Relaxed structures: Bi8O8Te3S

In Bi8O8Te3S, every Bi atom was replaced by As, In, Sb or La. Each began in the structure of Bi8O8Te3S, and the atoms and the lattice relaxed within its symmetry.

Bi8O8Te3S (P4/mmm), relaxed in PBEsol (VASP):
{"group": "P4/mmm", "cell": {"a": 5.566, "c": 12.467}, "sites": [["Bi", "2g", 0, 0, 0.1558], ["Bi", "2h", 0.5, 0.5, 0.1554], ["Bi", "4i", 0, 0.5, 0.3553], ["O", "8r", 0.2496, 0.2496, 0.2553], ["S", "1b", 0, 0, 0.5], ["Te", "1d", 0.5, 0.5, 0.5], ["Te", "2f", 0, 0.5, 0]]}

In8O8Te3S (P4/mmm), unstable to distortion according to a learned potential, relaxed in PBEsol (VASP):
{"group": "P4/mmm", "cell": {"a": 5.403, "c": 11.576}, "sites": [["In", "2g", 0, 0, 0.1727], ["In", "2h", 0.5, 0.5, 0.1715], ["In", "4i", 0, 0.5, 0.3527], ["O", "8r", 0.25, 0.25, 0.259], ["S", "1b", 0, 0, 0.5], ["Te", "1d", 0.5, 0.5, 0.5], ["Te", "2f", 0, 0.5, 0]]}

La8O8Te3S (P4/mmm), relaxed in PBEsol (VASP):
{"group": "P4/mmm", "cell": {"a": 5.721, "c": 12.844}, "sites": [["La", "2g", 0, 0, 0.16], ["La", "2h", 0.5, 0.5, 0.1599], ["La", "4i", 0, 0.5, 0.348], ["O", "8r", 0.2499, 0.2499, 0.254], ["S", "1b", 0, 0, 0.5], ["Te", "1d", 0.5, 0.5, 0.5], ["Te", "2f", 0, 0.5, 0]]}

In8O8Te3S (P4/mmm), held on the lattice of Bi8O8Te3S, relaxed in PBEsol (VASP):
{"group": "P4/mmm", "cell": {"a": 5.566, "c": 12.467}, "sites": [["In", "2g", 0, 0, 0.1956], ["In", "2h", 0.5, 0.5, 0.1919], ["In", "4i", 0, 0.5, 0.3579], ["O", "8r", 0.2503, 0.2503, 0.2689], ["S", "1b", 0, 0, 0.5], ["Te", "1d", 0.5, 0.5, 0.5], ["Te", "2f", 0, 0.5, 0]]}
